Relaxed structures: NaAg3ZrS4

In NaAg3ZrS4, every Zr atom was replaced by Ti or Hf. Each began in the structure of NaAg3ZrS4, and the atoms and the lattice relaxed within its symmetry.

NaAg3ZrS4 (P-43m), relaxed in LDA (Quantum ESPRESSO):
{"group": "P-43m", "cell": {"a": 5.934}, "sites": [["Ag", "3c", 0, 0.5, 0.5], ["Na", "1a", 0, 0, 0], ["S", "4e", 0.2657, 0.2657, 0.2657], ["Zr", "1b", 0.5, 0.5, 0.5]]}

NaAg3ZrS4 (P-43m), relaxed in MS2 (GPAW):
{"group": "P-43m", "cell": {"a": 6.086}, "sites": [["Ag", "3c", 0, 0.5, 0.5], ["Na", "1a", 0, 0, 0], ["S", "4e", 0.2686, 0.2686, 0.2686], ["Zr", "1b", 0.5, 0.5, 0.5]]}

NaAg3ZrS4 (P-43m), relaxed in rev-vdW-DF2 (CP2K):
{"group": "P-43m", "cell": {"a": 6.101}, "sites": [["Ag", "3c", 0, 0.5, 0.5], ["Na", "1a", 0, 0, 0], ["S", "4e", 0.2682, 0.2682, 0.2682], ["Zr", "1b", 0.5, 0.5, 0.5]]}

NaAg3TiS4 (P-43m), relaxed in PBEsol (our DFT code):
{"group": "P-43m", "cell": {"a": 5.935}, "sites": [["Ag", "3c", 0, 0.5, 0.5], ["Na", "1a", 0, 0, 0], ["S", "4e", 0.2756, 0.2756, 0.2756], ["Ti", "1b", 0.5, 0.5, 0.5]]}

NaAg3TiS4 (P-43m), relaxed in LDA (Quantum ESPRESSO):
{"group": "P-43m", "cell": {"a": 5.845}, "sites": [["Ag", "3c", 0, 0.5, 0.5], ["Na", "1a", 0, 0, 0], ["S", "4e", 0.2733, 0.2733, 0.2733], ["Ti", "1b", 0.5, 0.5, 0.5]]}

NaAg3TiS4 (P-43m), relaxed in rev-vdW-DF2 (CP2K):
{"group": "P-43m", "cell": {"a": 6.012}, "sites": [["Ag", "3c", 0, 0.5, 0.5], ["Na", "1a", 0, 0, 0], ["S", "4e", 0.276, 0.276, 0.276], ["Ti", "1b", 0.5, 0.5, 0.5]]}

NaAg3HfS4 (P-43m), relaxed in LDA (Quantum ESPRESSO):
{"group": "P-43m", "cell": {"a": 5.933}, "sites": [["Ag", "3c", 0, 0.5, 0.5], ["Hf", "1b", 0.5, 0.5, 0.5], ["Na", "1a", 0, 0, 0], ["S", "4e", 0.2669, 0.2669, 0.2669]]}

NaAg3HfS4 (P-43m), relaxed in MS2 (GPAW):
{"group": "P-43m", "cell": {"a": 6.08}, "sites": [["Ag", "3c", 0, 0.5, 0.5], ["Hf", "1b", 0.5, 0.5, 0.5], ["Na", "1a", 0, 0, 0], ["S", "4e", 0.2703, 0.2703, 0.2703]]}

NaAg3HfS4 (P-43m), relaxed in rev-vdW-DF2 (CP2K):
{"group": "P-43m", "cell": {"a": 6.094}, "sites": [["Ag", "3c", 0, 0.5, 0.5], ["Hf", "1b", 0.5, 0.5, 0.5], ["Na", "1a", 0, 0, 0], ["S", "4e", 0.2704, 0.2704, 0.2704]]}
